Relaxed structures: Zr2NbCN2

Films of Zr2NbCN2 with (010) faces were cut to different thicknesses. Each has the bulk's composition, and bare surfaces. Indices refer to the conventional cell of the ordered crystal (Imm2). The in-plane lattice was held at the bulk's, and all atoms relaxed.

The (010) surface of Zr2NbCN2 (Imm2), 4.5 Å film, relaxed in r2SCAN (VASP):
12
Lattice="9.6965 0 0 0 3.231 0 0 0 15.2625" pbc="T T F"
Zr 9.626 0 6.506
N 1.663 1.616 6.468
C 8.003 1.616 6.452
Zr 3.28 0 6.551
N 4.86 1.616 6.561
Nb 6.507 0 6.694
Nb 1.658 1.616 8.569
N 0.011 0 8.701
Zr 8.128 1.616 8.712
C 3.155 0 8.811
N 6.511 0 8.794
Zr 4.777 1.616 8.757

The (010) surface of Zr2NbCN2 (Imm2), 4.5 Å film, relaxed in PBEsol (Quantum ESPRESSO):
12
Lattice="9.6077 0 0 0 3.2019 0 0 0 15.2625" pbc="T T F"
Zr 9.544 0 6.52
N 1.644 1.601 6.472
C 7.929 1.601 6.467
Zr 3.255 0 6.551
N 4.823 1.601 6.55
Nb 6.432 0 6.704
Nb 1.628 1.601 8.558
N 0.019 0 8.712
Zr 4.74 1.601 8.742
Zr 8.059 1.601 8.712
C 3.125 0 8.796
N 6.448 0 8.791

The (010) surface of Zr2NbCN2 (Imm2), 6.8 Å film, relaxed in r2SCAN (VASP):
18
Lattice="9.6965 0 0 0 3.231 0 0 0 17.525" pbc="T T F"
N 1.653 1.616 6.433
N 4.841 1.616 6.435
C 8.013 1.616 6.397
Zr 3.238 0 6.57
Zr 9.665 0 6.586
Nb 6.515 0 6.707
N 0.005 0 8.763
C 3.206 0 8.763
N 6.478 0 8.763
Nb 1.694 1.616 8.763
Zr 4.805 1.616 8.763
Zr 8.077 1.616 8.763
Nb 6.515 0 10.818
Zr 9.665 0 10.939
Zr 3.238 0 10.955
N 1.653 1.616 11.092
N 4.841 1.616 11.09
C 8.013 1.616 11.128

The (010) surface of Zr2NbCN2 (Imm2), 6.8 Å film, relaxed in PBEsol (Quantum ESPRESSO):
18
Lattice="9.6077 0 0 0 3.2019 0 0 0 17.525" pbc="T T F"
N 4.811 1.601 6.436
C 7.934 1.601 6.418
N 1.637 1.601 6.454
Zr 3.213 0 6.584
Zr 9.585 0 6.603
Nb 6.434 0 6.72
N 0.009 0 8.763
C 3.171 0 8.763
N 6.424 0 8.763
Nb 1.653 1.601 8.763
Zr 4.773 1.601 8.763
Zr 8.014 1.601 8.763
Nb 6.434 0 10.805
Zr 3.213 0 10.941
Zr 9.585 0 10.922
N 1.637 1.601 11.071
N 4.811 1.601 11.089
C 7.934 1.601 11.108

The (010) surface of Zr2NbCN2 (Imm2), 9.1 Å film, relaxed in r2SCAN (VASP):
24
Lattice="9.6965 0 0 0 3.231 0 0 0 19.7875" pbc="T T F"
C 8.007 1.616 6.42
Zr 3.251 0 6.54
N 1.649 1.616 6.48
N 4.838 1.616 6.463
Zr 9.651 0 6.567
Nb 6.509 0 6.709
N 0.01 0 8.675
C 3.21 0 8.684
N 6.474 0 8.754
Zr 4.82 1.616 8.79
Zr 8.062 1.616 8.811
Nb 1.697 1.616 8.851
Nb 6.546 0 10.937
Zr 3.214 0 10.976
Zr 9.668 0 10.997
N 1.625 1.616 11.033
N 4.859 1.616 11.112
C 8.059 1.616 11.103
Nb 1.66 1.616 13.078
Zr 4.802 1.616 13.22
Zr 8.099 1.616 13.248
N 6.497 0 13.308
N 9.686 0 13.324
C 3.159 0 13.368

The (010) surface of Zr2NbCN2 (Imm2), 9.1 Å film, relaxed in PBEsol (Quantum ESPRESSO):
24
Lattice="9.6077 0 0 0 3.2019 0 0 0 19.7875" pbc="T T F"
C 7.926 1.601 6.444
N 1.631 1.601 6.508
N 4.813 1.601 6.469
Zr 3.227 0 6.563
Zr 9.565 0 6.584
Nb 6.427 0 6.731
N 0.018 0 8.691
C 3.171 0 8.705
N 6.422 0 8.783
Nb 1.659 1.601 8.825
Zr 4.786 1.601 8.793
Zr 8.001 1.601 8.814
Zr 3.197 0 10.974
Nb 6.463 0 10.963
Zr 9.59 0 10.995
N 1.618 1.601 11.005
N 4.822 1.601 11.097
C 7.975 1.601 11.083
Nb 1.624 1.601 13.056
Zr 4.762 1.601 13.203
Zr 8.031 1.601 13.225
N 0.009 0 13.319
C 3.122 0 13.343
N 6.435 0 13.28
